Relaxed structures: AgGaTe2

In AgGaTe2, one Ga atom in 8 was replaced by Co, Ni or Se. All runs used one cell of 32 atoms, in which the atoms and the lattice relaxed.

Co substituting for Ga in AgGaTe2 (I-42d), 1 in 8, spin-polarized, relaxed in PBEsol (VASP):
{"group": "I-4", "cell": {"a": 8.803, "c": 24.227}, "sites": [["Ag", "4e", 0, 0, 0.2506], ["Ag", "4f", 0, 0.5, 0.5035], ["Ag", "8g", 0.2469, 0.2513, 0.8763], ["Co", "2a", 0, 0, 0], ["Ga", "2b", 0, 0, 0.5], ["Ga", "2c", 0, 0.5, 0.25], ["Ga", "2d", 0, 0.5, 0.75], ["Ga", "8g", 0.243, 0.7517, 0.8768], ["Te", "8g", 0.0042, 0.7704, 0.9415], ["Te", "8g", 0.0052, 0.2556, 0.1871], ["Te", "8g", 0.0073, 0.2569, 0.6865], ["Te", "8g", 0.0075, 0.7543, 0.4381]]}

Se substituting for Ga in AgGaTe2 (I-42d), 1 in 8, spin-polarized, relaxed in PBEsol (VASP):
32
Lattice="6.2822 6.2577 -0.0351 -6.2899 6.2654 0.0012 -0.0393 6.2285 12.2461" pbc="T T T"
Ag -0.108 0.133 0.006
Te -1.456 8.007 1.28
Te 1.517 10.942 1.387
Te 1.603 4.668 1.555
Te 4.56 7.897 1.571
Se -2.745 6 2.661
Ga 3.098 6.256 3.049
Ag -0.036 9.47 3.112
Ag 0.092 3.03 3.201
Te 1.486 7.708 4.573
Te -1.66 11.057 4.626
Te -4.698 7.605 4.656
Te -1.523 4.567 4.76
Ga -0.028 6.21 6.149
Ag -3.254 9.376 6.115
Ga -0.087 12.59 6.125
Ag 3.001 9.319 6.187
Te -1.519 7.831 7.607
Te 1.362 10.947 7.637
Te -4.827 10.947 7.704
Te -1.598 14.072 7.713
Ag 3.13 12.479 9.031
Ga -0.069 9.368 9.187
Ga -0.068 15.649 9.166
Ag -3.194 12.485 9.267
Te 1.574 14.128 10.575
Te 1.517 7.913 10.726
Te 4.661 10.915 10.661
Te -1.62 10.83 10.757
Ag 0.081 12.474 12.135
Ga 3.082 9.452 12.195
Ga 3.035 15.6 12.191
